Relaxed structures: SrZn2F6

Biaxial strain was applied to SrZn2F6 in the (001) plane. Positive strain is tensile. Indices refer to the conventional cell of the ordered crystal (C2/m). The atoms and the rest of the lattice relaxed, so that the only stress is the imposed one.

SrZn2F6 (C2/m), relaxed in vdW-DF-cx (SIESTA):
{"group": "C2/m", "cell": {"a": 10.354, "b": 4.013, "c": 7.384, "beta": 120.39}, "sites": [["F", "4i", 0.0169, 0, 0.6852], ["F", "4i", 0.1587, 0.5, 0.1064], ["F", "4i", 0.2208, 0.5, 0.5913], ["Sr", "2a", 0, 0, 0], ["Zn", "4i", 0.1741, 0, 0.5994]]}

SrZn2F6 (C2/m), -2.4% biaxial strain in the (001) plane, relaxed in r2SCAN (our DFT code):
{"group": "C2/m", "cell": {"a": 9.943, "b": 3.914, "c": 7.425, "beta": 117.11}, "sites": [["F", "4i", 0.0113, 0, 0.6819], ["F", "4i", 0.1625, 0.5, 0.1223], ["F", "4i", 0.2099, 0.5, 0.5825], ["Sr", "2a", 0, 0, 0], ["Zn", "4i", 0.173, 0, 0.5968]]}

SrZn2F6 (C2/m), -2.4% biaxial strain in the (001) plane, relaxed in PBEsol (our DFT code):
{"group": "C2/m", "cell": {"a": 10.01, "b": 3.915, "c": 7.411, "beta": 117.68}, "sites": [["F", "4i", 0.0132, 0, 0.6836], ["F", "4i", 0.16, 0.5, 0.121], ["F", "4i", 0.2125, 0.5, 0.5844], ["Sr", "2a", 0, 0, 0], ["Zn", "4i", 0.1728, 0, 0.5968]]}

SrZn2F6 (C2/m), -2.4% biaxial strain in the (001) plane, relaxed in vdW-DF-cx (SIESTA):
{"group": "C2/m", "cell": {"a": 10.104, "b": 3.917, "c": 7.418, "beta": 118.17}, "sites": [["F", "4i", 0.0109, 0, 0.682], ["F", "4i", 0.1633, 0.5, 0.1077], ["F", "4i", 0.2173, 0.5, 0.5902], ["Sr", "2a", 0, 0, 0], ["Zn", "4i", 0.1739, 0, 0.6026]]}

SrZn2F6 (C2/m), -1.2% biaxial strain in the (001) plane, relaxed in r2SCAN (our DFT code):
{"group": "C2/m", "cell": {"a": 10.065, "b": 3.962, "c": 7.405, "beta": 118.18}, "sites": [["F", "4i", 0.0146, 0, 0.6831], ["F", "4i", 0.16, 0.5, 0.1228], ["F", "4i", 0.2122, 0.5, 0.5836], ["Sr", "2a", 0, 0, 0], ["Zn", "4i", 0.1731, 0, 0.5948]]}

SrZn2F6 (C2/m), -1.2% biaxial strain in the (001) plane, relaxed in PBEsol (our DFT code):
{"group": "C2/m", "cell": {"a": 10.133, "b": 3.964, "c": 7.391, "beta": 118.76}, "sites": [["F", "4i", 0.0162, 0, 0.6847], ["F", "4i", 0.1577, 0.5, 0.1213], ["F", "4i", 0.2149, 0.5, 0.5857], ["Sr", "2a", 0, 0, 0], ["Zn", "4i", 0.173, 0, 0.5949]]}

SrZn2F6 (C2/m), -1.2% biaxial strain in the (001) plane, relaxed in vdW-DF-cx (SIESTA):
{"group": "C2/m", "cell": {"a": 10.228, "b": 3.966, "c": 7.4, "beta": 119.29}, "sites": [["F", "4i", 0.0141, 0, 0.6836], ["F", "4i", 0.1609, 0.5, 0.1074], ["F", "4i", 0.2187, 0.5, 0.5902], ["Sr", "2a", 0, 0, 0], ["Zn", "4i", 0.174, 0, 0.6009]]}

SrZn2F6 (C2/m), +1.2% biaxial strain in the (001) plane, relaxed in r2SCAN (our DFT code):
{"group": "C2/m", "cell": {"a": 10.31, "b": 4.058, "c": 7.373, "beta": 120.29}, "sites": [["F", "4i", 0.0201, 0, 0.6856], ["F", "4i", 0.1558, 0.5, 0.1228], ["F", "4i", 0.2172, 0.5, 0.5859], ["Sr", "2a", 0, 0, 0], ["Zn", "4i", 0.1731, 0, 0.5917]]}

SrZn2F6 (C2/m), +1.2% biaxial strain in the (001) plane, relaxed in PBEsol (our DFT code):
{"group": "C2/m", "cell": {"a": 10.381, "b": 4.06, "c": 7.358, "beta": 120.92}, "sites": [["F", "4i", 0.0214, 0, 0.6872], ["F", "4i", 0.1539, 0.5, 0.1207], ["F", "4i", 0.2201, 0.5, 0.5886], ["Sr", "2a", 0, 0, 0], ["Zn", "4i", 0.1731, 0, 0.5919]]}

SrZn2F6 (C2/m), +1.2% biaxial strain in the (001) plane, relaxed in vdW-DF-cx (SIESTA):
{"group": "C2/m", "cell": {"a": 10.479, "b": 4.062, "c": 7.368, "beta": 121.49}, "sites": [["F", "4i", 0.0198, 0, 0.6869], ["F", "4i", 0.1565, 0.5, 0.1056], ["F", "4i", 0.2229, 0.5, 0.5918], ["Sr", "2a", 0, 0, 0], ["Zn", "4i", 0.1741, 0, 0.598]]}

SrZn2F6 (C2/m), +2.4% biaxial strain in the (001) plane, relaxed in r2SCAN (our DFT code):
{"group": "C2/m", "cell": {"a": 10.433, "b": 4.107, "c": 7.36, "beta": 121.33}, "sites": [["F", "4i", 0.0223, 0, 0.6868], ["F", "4i", 0.154, 0.5, 0.1221], ["F", "4i", 0.2198, 0.5, 0.5873], ["Sr", "2a", 0, 0, 0], ["Zn", "4i", 0.1732, 0, 0.5906]]}

SrZn2F6 (C2/m), +2.4% biaxial strain in the (001) plane, relaxed in PBEsol (our DFT code):
{"group": "C2/m", "cell": {"a": 10.504, "b": 4.108, "c": 7.347, "beta": 121.98}, "sites": [["F", "4i", 0.0234, 0, 0.6884], ["F", "4i", 0.1523, 0.5, 0.1199], ["F", "4i", 0.2228, 0.5, 0.5901], ["Sr", "2a", 0, 0, 0], ["Zn", "4i", 0.1732, 0, 0.5908]]}

SrZn2F6 (C2/m), +2.4% biaxial strain in the (001) plane, relaxed in vdW-DF-cx (SIESTA):
{"group": "C2/m", "cell": {"a": 10.604, "b": 4.11, "c": 7.353, "beta": 122.51}, "sites": [["F", "4i", 0.0222, 0, 0.6884], ["F", "4i", 0.1546, 0.5, 0.1044], ["F", "4i", 0.2246, 0.5, 0.5924], ["Sr", "2a", 0, 0, 0], ["Zn", "4i", 0.1741, 0, 0.5971]]}

SrZn2F6 (C2/m), +2.4% biaxial strain in the (001) plane, other dimensions held, relaxed in r2SCAN (our DFT code):
{"group": "C2/m", "cell": {"a": 10.433, "b": 4.107, "c": 7.431, "beta": 119.83}, "sites": [["F", "4i", 0.0204, 0, 0.6844], ["F", "4i", 0.1543, 0.5, 0.1309], ["F", "4i", 0.2168, 0.5, 0.584], ["Sr", "2a", 0, 0, 0], ["Zn", "4i", 0.1727, 0, 0.5892]]}

SrZn2F6 (C2/m), +2.4% biaxial strain in the (001) plane, other dimensions held, relaxed in PBEsol (our DFT code):
{"group": "C2/m", "cell": {"a": 10.504, "b": 4.108, "c": 7.417, "beta": 120.44}, "sites": [["F", "4i", 0.0215, 0, 0.6857], ["F", "4i", 0.1525, 0.5, 0.1288], ["F", "4i", 0.2197, 0.5, 0.5867], ["Sr", "2a", 0, 0, 0], ["Zn", "4i", 0.1727, 0, 0.5895]]}

SrZn2F6 (C2/m), +2.4% biaxial strain in the (001) plane, other dimensions held, relaxed in vdW-DF-cx (SIESTA):
{"group": "C2/m", "cell": {"a": 10.603, "b": 4.11, "c": 7.429, "beta": 121.0}, "sites": [["F", "4i", 0.0202, 0, 0.686], ["F", "4i", 0.1556, 0.5, 0.1146], ["F", "4i", 0.2213, 0.5, 0.5889], ["Sr", "2a", 0, 0, 0], ["Zn", "4i", 0.1731, 0, 0.5951]]}
